Relaxed structures: Pd3Nb2Se8

In Pd3Nb2Se8, every Se atom was replaced by S or Te. Each began in the structure of Pd3Nb2Se8, and the atoms and the lattice relaxed within its symmetry.

Pd3Nb2S8 (Pbam), held on the lattice of Pd3Nb2Se8, relaxed in PBE:
{"group": "Pbam", "cell": {"a": 11.221, "b": 15.566, "c": 3.613}, "sites": [["Nb", "4h", 0.1638, 0.134, 0.5], ["Pd", "2a", 0, 0, 0], ["Pd", "4g", 0.1881, 0.7378, 0], ["S", "4g", 0.0022, 0.1526, 0], ["S", "4g", 0.2055, 0.0247, 0], ["S", "4h", 0.1202, 0.6503, 0.5], ["S", "4h", 0.1911, 0.2889, 0.5]]}
